Relaxed structures: YGaN2

In YGaN2, every N atom was replaced by P or As. Each began in the structure of YGaN2, and the atoms and the lattice relaxed within its symmetry.

YGaN2 (P-4m2), relaxed in LDA (ABINIT):
{"group": "P-4m2", "cell": {"a": 3.423, "c": 4.799}, "sites": [["Ga", "1a", 0, 0, 0], ["N", "2g", 0, 0.5, 0.2127], ["Y", "1c", 0.5, 0.5, 0.5]]}

YGaN2 (P-4m2), relaxed in AM05 (SIESTA):
{"group": "P-4m2", "cell": {"a": 3.477, "c": 4.847}, "sites": [["Ga", "1a", 0, 0, 0], ["N", "2g", 0, 0.5, 0.2164], ["Y", "1c", 0.5, 0.5, 0.5]]}

YGaP2 (P-4m2), relaxed in r2SCAN (VASP):
{"group": "P-4m2", "cell": {"a": 4.079, "c": 6.144}, "sites": [["Ga", "1a", 0, 0, 0], ["P", "2g", 0, 0.5, 0.2134], ["Y", "1c", 0.5, 0.5, 0.5]]}

YGaP2 (P-4m2), relaxed in PBEsol (VASP):
{"group": "P-4m2", "cell": {"a": 4.042, "c": 6.128}, "sites": [["Ga", "1a", 0, 0, 0], ["P", "2g", 0, 0.5, 0.2139], ["Y", "1c", 0.5, 0.5, 0.5]]}

YGaP2 (P-4m2), relaxed in LDA (ABINIT):
{"group": "P-4m2", "cell": {"a": 4.001, "c": 6.09}, "sites": [["Ga", "1a", 0, 0, 0], ["P", "2g", 0, 0.5, 0.2133], ["Y", "1c", 0.5, 0.5, 0.5]]}

YGaP2 (P-4m2), relaxed in AM05 (SIESTA):
{"group": "P-4m2", "cell": {"a": 4.074, "c": 6.115}, "sites": [["Ga", "1a", 0, 0, 0], ["P", "2g", 0, 0.5, 0.2161], ["Y", "1c", 0.5, 0.5, 0.5]]}

YGaAs2 (P-4m2), unstable to distortion according to a learned potential, relaxed in PBEsol (VASP):
{"group": "P-4m2", "cell": {"a": 4.181, "c": 6.342}, "sites": [["As", "2g", 0, 0.5, 0.2167], ["Ga", "1a", 0, 0, 0], ["Y", "1c", 0.5, 0.5, 0.5]]}

YGaAs2 (P-4m2), unstable to distortion according to a learned potential, relaxed in LDA (ABINIT):
{"group": "P-4m2", "cell": {"a": 4.131, "c": 6.292}, "sites": [["As", "2g", 0, 0.5, 0.216], ["Ga", "1a", 0, 0, 0], ["Y", "1c", 0.5, 0.5, 0.5]]}

YGaAs2 (P-4m2), unstable to distortion according to a learned potential, relaxed in AM05 (SIESTA):
{"group": "P-4m2", "cell": {"a": 4.222, "c": 6.317}, "sites": [["As", "2g", 0, 0.5, 0.2191], ["Ga", "1a", 0, 0, 0], ["Y", "1c", 0.5, 0.5, 0.5]]}
